Relaxed structures: Ta2NiAl3

In Ta2NiAl3, every Ni atom was replaced by Rh, Ir or Pt. Each began in the structure of Ta2NiAl3, and the atoms and the lattice relaxed within its symmetry.

Ta2NiAl3 (P63/mmc), relaxed in rev-vdW-DF2 (VASP):
{"group": "P6_3/mmc", "cell": {"a": 5.103, "c": 7.801}, "sites": [["Al", "6h", 0.168, 0.3359, 0.75], ["Ni", "2a", 0, 0, 0], ["Ta", "4f", "1/3", "2/3", 0.0687]]}

Ta2NiAl3 (P63/mmc), relaxed in mBEEF (VASP):
{"group": "P6_3/mmc", "cell": {"a": 5.077, "c": 7.693}, "sites": [["Al", "6h", 0.1681, 0.3362, 0.75], ["Ni", "2a", 0, 0, 0], ["Ta", "4f", "1/3", "2/3", 0.0702]]}

Ta2NiAl3 (P63/mmc), relaxed in r2SCAN+rVV10 (our DFT code):
{"group": "P6_3/mmc", "cell": {"a": 5.076, "c": 7.794}, "sites": [["Al", "6h", 0.1677, 0.3353, 0.75], ["Ni", "2a", 0, 0, 0], ["Ta", "4f", "1/3", "2/3", 0.0682]]}

Ta2NiAl3 (P63/mmc), relaxed in HSE06 (our DFT code):
{"group": "P6_3/mmc", "cell": {"a": 5.092, "c": 7.797}, "sites": [["Al", "6h", 0.1676, 0.3352, 0.75], ["Ni", "2a", 0, 0, 0], ["Ta", "4f", "1/3", "2/3", 0.0685]]}

Ta2NiAl3 (P63/mmc), relaxed in HSEsol+SOC (our DFT code):
{"group": "P6_3/mmc", "cell": {"a": 5.061, "c": 7.747}, "sites": [["Al", "6h", 0.1676, 0.3351, 0.75], ["Ni", "2a", 0, 0, 0], ["Ta", "4f", "1/3", "2/3", 0.0683]]}

Ta2RhAl3 (P63/mmc), relaxed in rev-vdW-DF2 (VASP):
{"group": "P6_3/mmc", "cell": {"a": 5.159, "c": 7.951}, "sites": [["Al", "6h", 0.17, 0.3399, 0.75], ["Rh", "2a", 0, 0, 0], ["Ta", "4f", "1/3", "2/3", 0.071]]}

Ta2RhAl3 (P63/mmc), relaxed in mBEEF (VASP):
{"group": "P6_3/mmc", "cell": {"a": 5.136, "c": 7.842}, "sites": [["Al", "6h", 0.1701, 0.3402, 0.75], ["Rh", "2a", 0, 0, 0], ["Ta", "4f", "1/3", "2/3", 0.0727]]}

Ta2RhAl3 (P63/mmc), relaxed in r2SCAN+rVV10 (our DFT code):
{"group": "P6_3/mmc", "cell": {"a": 5.134, "c": 7.944}, "sites": [["Al", "6h", 0.1697, 0.3394, 0.75], ["Rh", "2a", 0, 0, 0], ["Ta", "4f", "1/3", "2/3", 0.0703]]}

Ta2RhAl3 (P63/mmc), relaxed in HSEsol+SOC (our DFT code):
{"group": "P6_3/mmc", "cell": {"a": 5.112, "c": 7.9}, "sites": [["Al", "6h", 0.1696, 0.3392, 0.75], ["Rh", "2a", 0, 0, 0], ["Ta", "4f", "1/3", "2/3", 0.0707]]}

Ta2IrAl3 (P63/mmc), relaxed in rev-vdW-DF2 (VASP):
{"group": "P6_3/mmc", "cell": {"a": 5.142, "c": 8.036}, "sites": [["Al", "6h", 0.1701, 0.3403, 0.75], ["Ir", "2a", 0, 0, 0], ["Ta", "4f", "1/3", "2/3", 0.072]]}

Ta2IrAl3 (P63/mmc), relaxed in r2SCAN+rVV10 (our DFT code):
{"group": "P6_3/mmc", "cell": {"a": 5.118, "c": 8.017}, "sites": [["Al", "6h", 0.1697, 0.3395, 0.75], ["Ir", "2a", 0, 0, 0], ["Ta", "4f", "1/3", "2/3", 0.0712]]}

Ta2IrAl3 (P63/mmc), relaxed in HSE06 (our DFT code):
{"group": "P6_3/mmc", "cell": {"a": 5.124, "c": 8.023}, "sites": [["Al", "6h", 0.1695, 0.3391, 0.75], ["Ir", "2a", 0, 0, 0], ["Ta", "4f", "1/3", "2/3", 0.0721]]}

Ta2IrAl3 (P63/mmc), relaxed in HSEsol+SOC (our DFT code):
{"group": "P6_3/mmc", "cell": {"a": 5.09, "c": 7.994}, "sites": [["Al", "6h", 0.1696, 0.3391, 0.75], ["Ir", "2a", 0, 0, 0], ["Ta", "4f", "1/3", "2/3", 0.0715]]}

Ta2PtAl3 (P63/mmc), relaxed in rev-vdW-DF2 (VASP):
{"group": "P6_3/mmc", "cell": {"a": 5.174, "c": 8.006}, "sites": [["Al", "6h", 0.1715, 0.343, 0.75], ["Pt", "2a", 0, 0, 0], ["Ta", "4f", "1/3", "2/3", 0.0724]]}

Ta2PtAl3 (P63/mmc), relaxed in mBEEF (VASP):
{"group": "P6_3/mmc", "cell": {"a": 5.139, "c": 7.907}, "sites": [["Al", "6h", 0.1715, 0.3429, 0.75], ["Pt", "2a", 0, 0, 0], ["Ta", "4f", "1/3", "2/3", 0.0736]]}

Ta2PtAl3 (P63/mmc), relaxed in r2SCAN+rVV10 (our DFT code):
{"group": "P6_3/mmc", "cell": {"a": 5.149, "c": 7.989}, "sites": [["Al", "6h", 0.1711, 0.3422, 0.75], ["Pt", "2a", 0, 0, 0], ["Ta", "4f", "1/3", "2/3", 0.0715]]}

Ta2PtAl3 (P63/mmc), relaxed in HSE06 (our DFT code):
{"group": "P6_3/mmc", "cell": {"a": 5.159, "c": 8.001}, "sites": [["Al", "6h", 0.171, 0.3419, 0.75], ["Pt", "2a", 0, 0, 0], ["Ta", "4f", "1/3", "2/3", 0.0719]]}

Ta2PtAl3 (P63/mmc), relaxed in HSEsol+SOC (our DFT code):
{"group": "P6_3/mmc", "cell": {"a": 5.122, "c": 7.962}, "sites": [["Al", "6h", 0.1709, 0.3417, 0.75], ["Pt", "2a", 0, 0, 0], ["Ta", "4f", "1/3", "2/3", 0.0717]]}

Ta2PtAl3 (P63/mmc), held on the lattice of Ta2NiAl3, relaxed in r2SCAN (our DFT code):
{"group": "P6_3/mmc", "cell": {"a": 5.087, "c": 7.807}, "sites": [["Al", "6h", 0.1718, 0.3435, 0.75], ["Pt", "2a", 0, 0, 0], ["Ta", "4f", "1/3", "2/3", 0.0711]]}

Ta2PtAl3 (P63/mmc), held on the lattice of Ta2NiAl3, relaxed in PBEsol (our DFT code):
{"group": "P6_3/mmc", "cell": {"a": 5.078, "c": 7.765}, "sites": [["Al", "6h", 0.1721, 0.3442, 0.75], ["Pt", "2a", 0, 0, 0], ["Ta", "4f", "1/3", "2/3", 0.0715]]}

Ta2PtAl3 (P63/mmc), held on the lattice of Ta2NiAl3, relaxed in rev-vdW-DF2 (VASP):
{"group": "P6_3/mmc", "cell": {"a": 5.103, "c": 7.801}, "sites": [["Al", "6h", 0.1723, 0.3446, 0.75], ["Pt", "2a", 0, 0, 0], ["Ta", "4f", "1/3", "2/3", 0.0716]]}

Ta2PtAl3 (P63/mmc), held on the lattice of Ta2NiAl3, relaxed in mBEEF (VASP):
{"group": "P6_3/mmc", "cell": {"a": 5.077, "c": 7.693}, "sites": [["Al", "6h", 0.1724, 0.3448, 0.75], ["Pt", "2a", 0, 0, 0], ["Ta", "4f", "1/3", "2/3", 0.0728]]}

Ta2PtAl3 (P63/mmc), held on the lattice of Ta2NiAl3, relaxed in r2SCAN+rVV10 (our DFT code):
{"group": "P6_3/mmc", "cell": {"a": 5.076, "c": 7.794}, "sites": [["Al", "6h", 0.1718, 0.3436, 0.75], ["Pt", "2a", 0, 0, 0], ["Ta", "4f", "1/3", "2/3", 0.071]]}

Ta2PtAl3 (P63/mmc), held on the lattice of Ta2NiAl3, relaxed in HSE06 (our DFT code):
{"group": "P6_3/mmc", "cell": {"a": 5.092, "c": 7.797}, "sites": [["Al", "6h", 0.1717, 0.3434, 0.75], ["Pt", "2a", 0, 0, 0], ["Ta", "4f", "1/3", "2/3", 0.0713]]}

Ta2PtAl3 (P63/mmc), held on the lattice of Ta2NiAl3, relaxed in HSEsol+SOC (our DFT code):
{"group": "P6_3/mmc", "cell": {"a": 5.06, "c": 7.748}, "sites": [["Al", "6h", 0.1717, 0.3434, 0.75], ["Pt", "2a", 0, 0, 0], ["Ta", "4f", "1/3", "2/3", 0.0711]]}
